TaW3Mo4 (P2)

The starting structure is that of Mo (Im-3m), with 3/8 of the Mo replaced by W and 1/8 of the Mo replaced by Ta in one ordered arrangement.

How was it computed?
The geometry is from r2SCAN (VASP, 450 eV cutoff) under symmetry constraints. Values from the machine-learned potential SevenNet-0 follow a separate relaxation.

Computing times, on virtual CPUs of a shared Intel Xeon server
Method | k-points | One run
r2SCAN (VASP) | 15×5×8 | not given
r2SCAN (GPAW) | 15×5×8 | 9.4 min on 8 CPUs
r2SCAN+rVV10 (VASP) | 15×5×8 | not given
SevenNet-0 | n/a | under 1 s on 1 CPU
One run is the wall time to compute the 8-atom cell from scratch, at fixed geometry with those k-points, plus any analysis of its bands, orbitals and charges, which differs between methods.

The density of states is a broadened average over interpolated bands, and can be 20% or more from the value at the Fermi level itself.

Where are the atoms?
The crystal is monoclinic (P2). Its primitive cell in POSCAR format:
TaW3Mo4
1.0
2.7569 0 -0.0018
0 8.9951 0
-0.9225 0 5.1786
Mo Ta W
4 1 3
Direct
0.7463 0.997 0.7509
0.2537 0.997 0.2491
0.5 0.25 0
0.5 0.7505 0
0 0.2486 0.5
0.2552 0.503 0.2498
0.7448 0.503 0.7502
0 0.7508 0.5

What does the calculation predict?
Method | Formation energy (eV/atom) | Volume per atom (Å³) | Bulk modulus (GPa) | Density of states at E_F (states/eV per atom)
r2SCAN | −0.048 | 16.05 | n/a | 0.45
SevenNet-0 | −0.097 | 16.30 | 268 | n/a

It has no band gap in r2SCAN, and the states at the Fermi level are mainly Mo d and W d.

What is known of its stability?
At 0 K, SevenNet-0 finds no imaginary vibration in a supercell of 64 atoms.